Relaxed structures: Pt5NiAl9

One point defect at a time was put into Pt5NiAl9: Al vacancy (site 1 of 9); Al vacancy (site 4 of 9). The perfect cell has 45 atoms. Its lattice was held, and the atoms relaxed.

Pt5NiAl9 (P3m1), relaxed in r2SCAN:
{"group": "P3m1", "cell": {"a": 4.177, "c": 15.455}, "sites": [["Al", "1a", 0, 0, 0.3351], ["Al", "1a", 0, 0, 0.6735], ["Al", "1a", 0, 0, 0.9967], ["Al", "1b", "1/3", "2/3", 0.2151], ["Al", "1b", "1/3", "2/3", 0.5541], ["Al", "1b", "1/3", "2/3", 0.8747], ["Al", "1c", "2/3", "1/3", 0.1165], ["Al", "1c", "2/3", "1/3", 0.4546], ["Al", "1c", "2/3", "1/3", 0.7809], ["Ni", "1b", "1/3", "2/3", 0.7177], ["Pt", "1b", "1/3", "2/3", 0.053], ["Pt", "1b", "1/3", "2/3", 0.3913], ["Pt", "1c", "2/3", "1/3", 0.2783], ["Pt", "1c", "2/3", "1/3", 0.6173], ["Pt", "1c", "2/3", "1/3", 0.9413]]}

Pt5NiAl9 (P3m1), relaxed in PBEsol:
{"group": "P3m1", "cell": {"a": 4.171, "c": 15.437}, "sites": [["Al", "1a", 0, 0, 0.0034], ["Al", "1a", 0, 0, 0.3264], ["Al", "1a", 0, 0, 0.665], ["Al", "1b", "1/3", "2/3", 0.2189], ["Al", "1b", "1/3", "2/3", 0.5453], ["Al", "1b", "1/3", "2/3", 0.8833], ["Al", "1c", "2/3", "1/3", 0.1255], ["Al", "1c", "2/3", "1/3", 0.4461], ["Al", "1c", "2/3", "1/3", 0.7851], ["Ni", "1c", "2/3", "1/3", 0.2826], ["Pt", "1b", "1/3", "2/3", 0.0581], ["Pt", "1b", "1/3", "2/3", 0.3823], ["Pt", "1b", "1/3", "2/3", 0.7212], ["Pt", "1c", "2/3", "1/3", 0.6092], ["Pt", "1c", "2/3", "1/3", 0.9476]]}

Pt5NiAl9 (P3m1), relaxed in r2SCAN+rVV10:
{"group": "P3m1", "cell": {"a": 4.167, "c": 15.426}, "sites": [["Al", "1a", 0, 0, 0.0033], ["Al", "1a", 0, 0, 0.3264], ["Al", "1a", 0, 0, 0.665], ["Al", "1b", "1/3", "2/3", 0.2191], ["Al", "1b", "1/3", "2/3", 0.5454], ["Al", "1b", "1/3", "2/3", 0.8834], ["Al", "1c", "2/3", "1/3", 0.1254], ["Al", "1c", "2/3", "1/3", 0.4461], ["Al", "1c", "2/3", "1/3", 0.785], ["Ni", "1c", "2/3", "1/3", 0.2824], ["Pt", "1b", "1/3", "2/3", 0.0585], ["Pt", "1b", "1/3", "2/3", 0.3826], ["Pt", "1b", "1/3", "2/3", 0.7216], ["Pt", "1c", "2/3", "1/3", 0.6088], ["Pt", "1c", "2/3", "1/3", 0.9472]]}

A neutral Al vacancy (site 1 of 9) in Pt5NiAl9 (P3m1), 45-atom cell, relaxed in r2SCAN:
{"group": "P31m", "cell": {"a": 7.235, "c": 15.455}, "sites": [["Al", "1a", 0, 0, 0.3344], ["Al", "1a", 0, 0, 0.6739], ["Al", "2b", "1/3", "2/3", 0.3339], ["Al", "2b", "1/3", "2/3", 0.6751], ["Al", "2b", "1/3", "2/3", 0.9965], ["Al", "3c", 0, 0.3315, 0.2139], ["Al", "3c", 0, 0.334, 0.5543], ["Al", "3c", 0, 0.3373, 0.8774], ["Al", "3c", 0, 0.6623, 0.1139], ["Al", "3c", 0, 0.6663, 0.4545], ["Al", "3c", 0, 0.6686, 0.7817], ["Ni", "3c", 0, 0.3336, 0.7182], ["Pt", "3c", 0, 0.3258, 0.0535], ["Pt", "3c", 0, 0.3334, 0.3915], ["Pt", "3c", 0, 0.6662, 0.2776], ["Pt", "3c", 0, 0.6668, 0.6174], ["Pt", "3c", 0, 0.6751, 0.9408]]}

A neutral Al vacancy (site 1 of 9) in Pt5NiAl9 (P3m1), 45-atom cell, relaxed in PBEsol:
{"group": "P31m", "cell": {"a": 7.224, "c": 15.437}, "sites": [["Al", "1a", 0, 0, 0.3343], ["Al", "1a", 0, 0, 0.6743], ["Al", "2b", "1/3", "2/3", 0.3338], ["Al", "2b", "1/3", "2/3", 0.6754], ["Al", "2b", "1/3", "2/3", 0.9964], ["Al", "3c", 0, 0.332, 0.2135], ["Al", "3c", 0, 0.334, 0.5541], ["Al", "3c", 0, 0.3369, 0.8774], ["Al", "3c", 0, 0.6628, 0.1139], ["Al", "3c", 0, 0.6663, 0.4546], ["Al", "3c", 0, 0.668, 0.7822], ["Ni", "3c", 0, 0.3335, 0.718], ["Pt", "3c", 0, 0.3253, 0.0527], ["Pt", "3c", 0, 0.3334, 0.3909], ["Pt", "3c", 0, 0.6665, 0.278], ["Pt", "3c", 0, 0.6669, 0.6179], ["Pt", "3c", 0, 0.6758, 0.9416]]}

A neutral Al vacancy (site 1 of 9) in Pt5NiAl9 (P3m1), 45-atom cell, relaxed in r2SCAN+rVV10:
{"group": "P31m", "cell": {"a": 7.218, "c": 15.426}, "sites": [["Al", "1a", 0, 0, 0.3344], ["Al", "1a", 0, 0, 0.674], ["Al", "2b", "1/3", "2/3", 0.3339], ["Al", "2b", "1/3", "2/3", 0.6753], ["Al", "2b", "1/3", "2/3", 0.9965], ["Al", "3c", 0, 0.3314, 0.2138], ["Al", "3c", 0, 0.334, 0.5542], ["Al", "3c", 0, 0.3378, 0.8773], ["Al", "3c", 0, 0.6618, 0.114], ["Al", "3c", 0, 0.6663, 0.4545], ["Al", "3c", 0, 0.6688, 0.7819], ["Ni", "3c", 0, 0.3336, 0.7181], ["Pt", "3c", 0, 0.325, 0.0533], ["Pt", "3c", 0, 0.3334, 0.3913], ["Pt", "3c", 0, 0.6662, 0.2777], ["Pt", "3c", 0, 0.6668, 0.6175], ["Pt", "3c", 0, 0.6759, 0.941]]}

A neutral Al vacancy (site 4 of 9) in Pt5NiAl9 (P3m1), 45-atom cell, relaxed in r2SCAN:
{"group": "P31m", "cell": {"a": 7.235, "c": 15.455}, "sites": [["Al", "1a", 0, 0, 0.6727], ["Al", "1a", 0, 0, 0.9974], ["Al", "2b", "1/3", "2/3", 0.3353], ["Al", "2b", "1/3", "2/3", 0.6721], ["Al", "2b", "1/3", "2/3", 0.9979], ["Al", "3c", 0, 0.3317, 0.553], ["Al", "3c", 0, 0.3336, 0.8747], ["Al", "3c", 0, 0.3377, 0.2177], ["Al", "3c", 0, 0.6624, 0.4521], ["Al", "3c", 0, 0.666, 0.7805], ["Al", "3c", 0, 0.6686, 0.1176], ["Ni", "3c", 0, 0.3331, 0.7175], ["Pt", "3c", 0, 0.3255, 0.392], ["Pt", "3c", 0, 0.3339, 0.0537], ["Pt", "3c", 0, 0.6663, 0.6168], ["Pt", "3c", 0, 0.6666, 0.9411], ["Pt", "3c", 0, 0.6744, 0.2779]]}

A neutral Al vacancy (site 4 of 9) in Pt5NiAl9 (P3m1), 45-atom cell, relaxed in PBEsol:
{"group": "P31m", "cell": {"a": 7.224, "c": 15.437}, "sites": [["Al", "1a", 0, 0, 0.6728], ["Al", "1a", 0, 0, 0.9974], ["Al", "2b", "1/3", "2/3", 0.3352], ["Al", "2b", "1/3", "2/3", 0.6721], ["Al", "2b", "1/3", "2/3", 0.9979], ["Al", "3c", 0, 0.332, 0.5526], ["Al", "3c", 0, 0.3336, 0.8745], ["Al", "3c", 0, 0.3374, 0.2177], ["Al", "3c", 0, 0.6626, 0.4521], ["Al", "3c", 0, 0.666, 0.7807], ["Al", "3c", 0, 0.6682, 0.118], ["Ni", "3c", 0, 0.3331, 0.7171], ["Pt", "3c", 0, 0.3249, 0.3912], ["Pt", "3c", 0, 0.3337, 0.0532], ["Pt", "3c", 0, 0.6665, 0.6171], ["Pt", "3c", 0, 0.6667, 0.9417], ["Pt", "3c", 0, 0.6751, 0.2786]]}

A neutral Al vacancy (site 4 of 9) in Pt5NiAl9 (P3m1), 45-atom cell, relaxed in r2SCAN+rVV10:
{"group": "P31m", "cell": {"a": 7.218, "c": 15.426}, "sites": [["Al", "1a", 0, 0, 0.6729], ["Al", "1a", 0, 0, 0.9974], ["Al", "2b", "1/3", "2/3", 0.3352], ["Al", "2b", "1/3", "2/3", 0.6723], ["Al", "2b", "1/3", "2/3", 0.9979], ["Al", "3c", 0, 0.3315, 0.5528], ["Al", "3c", 0, 0.3336, 0.8746], ["Al", "3c", 0, 0.3384, 0.2176], ["Al", "3c", 0, 0.6617, 0.4521], ["Al", "3c", 0, 0.6661, 0.7806], ["Al", "3c", 0, 0.6688, 0.1177], ["Ni", "3c", 0, 0.3331, 0.7174], ["Pt", "3c", 0, 0.3246, 0.3917], ["Pt", "3c", 0, 0.3339, 0.0536], ["Pt", "3c", 0, 0.6662, 0.6168], ["Pt", "3c", 0, 0.6666, 0.9413], ["Pt", "3c", 0, 0.6753, 0.2781]]}
